Relaxed structures: BaTiO3

One point defect at a time was put into BaTiO3: O vacancy (next to 2 Ti); Ti vacancy; Ti-on-Ba antisite. The perfect cell has 40 atoms. Its lattice was held, and the atoms relaxed.

A neutral O vacancy (next to 2 Ti) in BaTiO3 (P4mm), 40-atom cell, relaxed in PBEsol:
{"group": "Fmm2", "cell": {"a": 15.822, "b": 15.822, "c": 8.089}, "sites": [["Ba", "8d", 0.1283, 0, 0.0923], ["Ba", "8d", 0.129, 0, 0.5861], ["Ba", "16e", 0.1281, 0.2499, 0.0896], ["O", "4a", 0, 0, 0.3387], ["O", "8b", 0.25, 0.25, 0.3387], ["O", "8c", 0, 0.1208, 0.0803], ["O", "8c", 0, 0.1209, 0.593], ["O", "8c", 0, 0.2471, 0.3388], ["O", "8d", 0.2491, 0, 0.3387], ["O", "16e", 0.121, 0.1199, 0.8375], ["O", "16e", 0.125, 0.1248, 0.3389], ["O", "16e", 0.2498, 0.1252, 0.0884], ["Ti", "8c", 0, 0.12, 0.3432], ["Ti", "8c", 0, 0.1396, 0.8409], ["Ti", "16e", 0.2487, 0.1246, 0.3391]]}

A neutral Ti vacancy in BaTiO3 (P4mm), 40-atom cell, spin-polarized, relaxed in PBEsol:
{"group": "I4mm", "cell": {"a": 11.188, "c": 8.089}, "sites": [["Ba", "8d", 0, 0.2428, 0.7195], ["Ba", "8d", 0, 0.243, 0.2028], ["O", "2a", 0, 0, 0.2336], ["O", "2a", 0, 0, 0.6956], ["O", "4b", 0, 0.5, 0.2231], ["O", "8c", 0.124, 0.124, 0.4682], ["O", "8c", 0.1364, 0.1364, 0.9661], ["O", "8c", 0.2493, 0.2493, 0.2194], ["O", "16e", 0.122, 0.374, 0.4679], ["Ti", "2a", 0, 0, 0.4595], ["Ti", "4b", 0, 0.5, 0.4505], ["Ti", "8c", 0.2498, 0.2498, 0.9564]]}
